Relaxed structures: Hg2SeTe

A uniaxial stress strained Hg2SeTe along [11-20]. Positive strain is tensile. The atoms and the rest of the lattice relaxed, so that the only stress is the imposed one.

Hg2SeTe (P3m1), -2.4% uniaxial strain along [11-20], relaxed in PBEsol (Quantum ESPRESSO):
{"group": "Cm", "cell": {"a": 7.851, "b": 4.37, "c": 7.371, "beta": 90.21}, "sites": [["Hg", "2a", 0.1698, 0.5, 0.4871], ["Hg", "2a", 0.3314, 0, 0.0168], ["Se", "2a", 0.3402, 0, 0.3759], ["Te", "2a", 0.1586, 0.5, 0.8703]]}

Hg2SeTe (P3m1), -1.2% uniaxial strain along [11-20], relaxed in PBEsol (Quantum ESPRESSO):
{"group": "Cm", "cell": {"a": 7.804, "b": 4.423, "c": 7.354, "beta": 90.1}, "sites": [["Hg", "2a", 0.1678, 0.5, 0.4863], ["Hg", "2a", 0.3329, 0, 0.016], ["Se", "2a", 0.3364, 0, 0.3765], ["Te", "2a", 0.163, 0.5, 0.8711]]}

Hg2SeTe (P3m1), +1.2% uniaxial strain along [11-20], relaxed in PBEsol (Quantum ESPRESSO):
{"group": "Cm", "cell": {"a": 7.703, "b": 4.531, "c": 7.319, "beta": 90.09}, "sites": [["Hg", "2a", 0.166, 0.5, 0.0147], ["Hg", "2a", 0.3347, 0, 0.4853], ["Se", "2a", 0.1699, 0.5, 0.3776], ["Te", "2a", 0.3294, 0, 0.8724]]}

Hg2SeTe (P3m1), +2.4% uniaxial strain along [11-20], relaxed in PBEsol (Quantum ESPRESSO):
{"group": "Cm", "cell": {"a": 7.65, "b": 4.585, "c": 7.301, "beta": 90.28}, "sites": [["Hg", "2a", 0.1625, 0.5, 0.0143], ["Hg", "2a", 0.3391, 0, 0.485], ["Se", "2a", 0.1754, 0.5, 0.378], ["Te", "2a", 0.323, 0, 0.8727]]}

Hg2SeTe (P3m1), +2.4% uniaxial strain along [11-20], other dimensions held, relaxed in PBEsol (Quantum ESPRESSO):
{"group": "Cm", "cell": {"a": 7.754, "b": 4.585, "c": 7.337, "beta": 90.0}, "sites": [["Hg", "2a", 0.1652, 0.5, 0.0137], ["Hg", "2a", 0.3356, 0, 0.485], ["Se", "2a", 0.171, 0.5, 0.3778], ["Te", "2a", 0.3282, 0, 0.8734]]}
